Relaxed structures: PdPtTe2

In PdPtTe2, every Te atom was replaced by S or Se. Each began in the structure of PdPtTe2, and the atoms and the lattice relaxed within its symmetry.

PdPtTe2 (R3m), relaxed in rev-vdW-DF2 (Quantum ESPRESSO):
{"group": "R3m", "cell": {"a": 4.017, "c": 19.837}, "sites": [["Pd", "3a", 0, 0, 0.6312], ["Pt", "3a", 0, 0, 0.3691], ["Te", "3a", 0, 0, 0.099], ["Te", "3a", 0, 0, 0.9007]]}

PdPtSe2 (R3m), relaxed in rev-vdW-DF2 (Quantum ESPRESSO) (doubtful):
{"group": "R3m", "cell": {"a": 3.762, "c": 19.278}, "sites": [["Pd", "3a", 0, 0, 0.3742], ["Pt", "3a", 0, 0, 0.6252], ["Se", "3a", 0, 0, 0.1011], ["Se", "3a", 0, 0, 0.8995]]}

PdPtSe2 (R3m), held on the lattice of PdPtTe2, relaxed in rev-vdW-DF2 (Quantum ESPRESSO):
{"group": "R3m", "cell": {"a": 4.017, "c": 19.838}, "sites": [["Pd", "3a", 0, 0, 0.3704], ["Pt", "3a", 0, 0, 0.6289], ["Se", "3a", 0, 0, 0.0894], ["Se", "3a", 0, 0, 0.9112]]}
